Relaxed structures: Hf2ZrTiO8

In Hf2ZrTiO8, every Ti atom was replaced by Si, Ge or Nb. Each began in the structure of Hf2ZrTiO8, and the atoms and the lattice relaxed within its symmetry.

Hf2ZrSiO8 (I-42m), relaxed in PBEsol (VASP):
{"group": "I-42m", "cell": {"a": 4.925, "c": 10.356}, "sites": [["Hf", "4d", 0, 0.5, 0.25], ["O", "8i", 0.1923, 0.1923, 0.1611], ["O", "8i", 0.2032, 0.2032, 0.414], ["Si", "2b", 0, 0, 0.5], ["Zr", "2a", 0, 0, 0]]}

Hf2ZrGeO8 (I-42m), relaxed in PBEsol (VASP):
{"group": "I-42m", "cell": {"a": 4.973, "c": 10.39}, "sites": [["Ge", "2b", 0, 0, 0.5], ["Hf", "4d", 0, 0.5, 0.25], ["O", "8i", 0.1991, 0.1991, 0.1594], ["O", "8i", 0.215, 0.215, 0.4088], ["Zr", "2a", 0, 0, 0]]}

Hf2ZrSiO8 (I-42m), held on the lattice of Hf2ZrTiO8, relaxed in PBEsol (VASP):
{"group": "I-42m", "cell": {"a": 4.996, "c": 10.338}, "sites": [["Hf", "4d", 0, 0.5, 0.25], ["O", "8i", 0.1912, 0.1912, 0.1619], ["O", "8i", 0.2024, 0.2024, 0.4145], ["Si", "2b", 0, 0, 0.5], ["Zr", "2a", 0, 0, 0]]}
